Computed properties of KInP2Te7 (C2)

KInP2Te7 was derived from KInP2S7 (C2) by replacing S by Te.

VASP relaxed the cell in PBEsol, with PBE PAW potentials (P, K_sv, In_d, Te), a 520 eV cutoff, Gaussian smearing of 0.1 eV. That geometry also served for r2SCAN (GPAW).

Computing times, on virtual CPUs of a shared server
Method | k-points | One run
PBEsol (VASP) | 4×4×4 | not given
r2SCAN (GPAW) | 4×4×4 | 5.6 min on 8 CPUs
One run is the wall time to compute the 11-atom cell from scratch, at fixed geometry with those k-points, plus any analysis of its bands, orbitals and charges, which differs between methods.

A machine-learned potential finds that this structure, once disturbed, distorts and gains at least 33 meV per atom. The density of states is a broadened average over interpolated bands, and can be 20% or more from the value at the Fermi level itself. The formation energy's elemental references include orthorhombic P.

Property | PBEsol | r2SCAN
Formation energy (eV/atom) | −0.050 | n/a
Volume per atom (Å³) | 33.53 | n/a
Density of states within 0.4 eV of E_F (states/eV per atom) | 0.36 | 0.29

It has no band gap in PBEsol, and the states at the Fermi level are mainly Te p. Local-orbital optB88-vdW in the program SIESTA has no result, as its relaxation didn't settle in 14 steps. The machine-learned potential MACE-MPA-0 has no result, as it relaxes the crystal to another structure.

The crystal is monoclinic (C2). Its primitive cell in POSCAR format:
KInP2Te7
1.0
-7.6341 -0.2569 -0.0817
0.7368 -7.6028 -0.0817
0.8874 1.0112 6.3553
P Te K In
2 7 1 1
Direct
0.9834 0.652 0.9187
0.348 0.0166 0.0813
0.0124 0.9876 0
0.4789 0.8001 0.3024
0.6987 0.594 0.654
0.406 0.3013 0.346
0.9067 0.5486 0.2473
0.4514 0.0933 0.7527
0.1999 0.5211 0.6976
0.8727 0.1273 0.5
0.5234 0.4766 0